Relaxed structures: InSb2Te4

One point defect at a time was put into a sheet of InSb2Te4: In vacancy; Te-on-In antisite. The perfect cell has 28 atoms. Its lattice was held, and the atoms relaxed.

A sheet of InSb2Te4, relaxed in r2SCAN (VASP):
28
Lattice="8.6132 0 0 -4.3066 7.4592 0 0 0 24.0673" pbc="T T F"
Te 0 0 6.515
Te 4.307 0 6.515
Te -2.153 3.73 6.515
Te 2.153 3.73 6.515
Sb 0 2.486 8.193
Sb 4.307 2.486 8.193
Sb -2.153 6.216 8.193
Sb 2.153 6.216 8.193
Te 2.153 1.243 10.204
Te 6.46 1.243 10.204
Te 0 4.973 10.204
Te 4.307 4.973 10.204
In 0 0 12.034
In 4.307 0 12.034
In -2.153 3.73 12.034
In 2.153 3.73 12.034
Te 0 2.486 13.864
Te 4.307 2.486 13.864
Te -2.153 6.216 13.864
Te 2.153 6.216 13.864
Sb 2.153 1.243 15.874
Sb 6.46 1.243 15.874
Sb 0 4.973 15.874
Sb 4.307 4.973 15.874
Te 0 0 17.552
Te 4.307 0 17.552
Te -2.153 3.73 17.552
Te 2.153 3.73 17.552

A sheet of InSb2Te4, relaxed in PBEsol (VASP):
28
Lattice="8.5061 0 0 -4.2531 7.3665 0 0 0 24.0673" pbc="T T F"
Te 0 0 6.549
Te 4.253 0 6.549
Te -2.127 3.683 6.549
Te 2.127 3.683 6.549
Sb 0 2.456 8.232
Sb 4.253 2.456 8.232
Sb -2.127 6.139 8.232
Sb 2.127 6.139 8.232
Te 2.127 1.228 10.212
Te 6.38 1.228 10.212
Te 0 4.911 10.212
Te 4.253 4.911 10.212
In 0 0 12.034
In 4.253 0 12.034
In -2.127 3.683 12.034
In 2.127 3.683 12.034
Te 0 2.456 13.855
Te 4.253 2.456 13.855
Te -2.127 6.139 13.855
Te 2.127 6.139 13.855
Sb 2.127 1.228 15.835
Sb 6.38 1.228 15.835
Sb 0 4.911 15.835
Sb 4.253 4.911 15.835
Te 0 0 17.519
Te 4.253 0 17.519
Te -2.127 3.683 17.519
Te 2.127 3.683 17.519

A neutral In vacancy in a sheet of InSb2Te4, 28-atom cell, relaxed in r2SCAN (VASP):
27
Lattice="8.6132 0 0 -4.3066 7.4592 0 0 0 24.0673" pbc="T T F"
Te 0 0 6.573
Te 4.307 0.017 6.636
Te 2.168 3.721 6.636
Te 6.445 3.721 6.636
Sb 0 2.509 8.189
Sb -2.134 6.205 8.189
Sb 2.134 6.205 8.189
Sb 4.307 2.486 8.583
Te 2.15 1.241 10.337
Te 6.463 1.241 10.337
Te 0 4.973 10.292
Te 4.307 4.976 10.337
In 4.307 0 12.034
In -2.153 3.73 12.034
In 2.153 3.73 12.034
Te 0 2.483 13.73
Te -2.156 6.218 13.73
Te 2.156 6.218 13.73
Te 4.307 2.486 13.775
Sb 0 4.973 15.485
Sb 2.173 1.255 15.878
Sb 6.44 1.255 15.878
Sb 4.307 4.95 15.878
Te -2.139 3.738 17.431
Te 2.139 3.738 17.431
Te 0 7.442 17.431
Te 0 0 17.495

A neutral In vacancy in a sheet of InSb2Te4, 28-atom cell, relaxed in PBEsol (VASP):
27
Lattice="8.5061 0 0 -4.2531 7.3665 0 0 0 24.0673" pbc="T T F"
Te 0 0 6.637
Te 4.253 0.062 6.708
Te 2.18 3.652 6.708
Te 6.326 3.652 6.708
Sb 0 2.464 8.275
Sb -2.119 6.135 8.275
Sb 2.119 6.135 8.275
Sb 4.253 2.456 8.617
Te 0 4.911 10.302
Te 2.073 1.197 10.364
Te 6.433 1.197 10.364
Te 4.253 4.972 10.364
In 4.253 0 12.034
In -2.127 3.683 12.034
In 2.127 3.683 12.034
Te 0 2.394 13.704
Te -2.18 6.169 13.704
Te 2.18 6.169 13.704
Te 4.253 2.456 13.765
Sb 0 4.911 15.45
Sb 2.134 1.232 15.793
Sb 6.373 1.232 15.793
Sb 4.253 4.903 15.793
Te 0 0 17.43
Te -2.073 3.714 17.36
Te 2.073 3.714 17.36
Te 0 7.305 17.36

A neutral Te-on-In antisite in a sheet of InSb2Te4, 28-atom cell, relaxed in r2SCAN (VASP):
28
Lattice="8.6132 0 0 -4.3066 7.4592 0 0 0 24.0673" pbc="T T F"
Te 1.885 3.881 6.378
Te 8.555 0.03 6.511
Te 4.242 0.089 6.502
Te 6.347 3.736 6.502
Sb -0.082 2.552 8.108
Sb 2.052 6.249 8.108
Sb 4.261 2.509 8.161
Sb -2.215 6.248 8.282
Te 6.231 1.372 10.057
Te 2.08 1.219 10.216
Te -0.066 5.008 10.196
Te 4.288 5.043 10.216
In 4.291 0.005 12.048
Te 8.598 0.005 12.048
In 2.138 3.735 12.048
In 6.444 3.735 12.048
Te -0.012 2.427 13.88
Te 4.342 2.463 13.901
Te 2.195 6.251 13.88
Te -1.956 6.099 14.039
Sb 6.49 1.222 15.814
Sb 0.015 4.961 15.935
Sb 2.223 1.221 15.989
Sb 4.357 4.918 15.989
Te -2.072 3.735 17.595
Te -4.279 7.44 17.586
Te 0.033 7.381 17.595
Te 2.391 3.589 17.718

A neutral Te-on-In antisite in a sheet of InSb2Te4, 28-atom cell, relaxed in PBEsol (VASP):
28
Lattice="8.5061 0 0 -4.2531 7.3665 0 0 0 24.0673" pbc="T T F"
Te 4.223 0.02 6.533
Te 6.344 3.694 6.533
Te 1.985 3.762 6.496
Te 8.472 0.016 6.551
Sb -0.044 2.484 8.235
Sb 4.203 2.481 8.159
Sb -2.157 6.153 8.25
Sb 2.076 6.158 8.235
Te 6.25 1.299 10.121
Te 2.096 1.232 10.195
Te -0.032 4.926 10.187
Te 4.231 4.93 10.195
In 4.238 0.005 12.048
Te 8.491 0.005 12.048
In 2.111 3.689 12.048
In 6.364 3.689 12.048
Te -0.009 2.447 13.902
Te 4.255 2.451 13.909
Te 2.127 6.145 13.902
Te -2.028 6.078 13.975
Sb 6.379 1.225 15.847
Sb 2.146 1.22 15.862
Sb 0.02 4.896 15.937
Sb 4.267 4.893 15.862
Te -4.25 7.361 17.546
Te 2.237 3.616 17.6
Te -2.122 3.683 17.564
Te 0 7.357 17.564
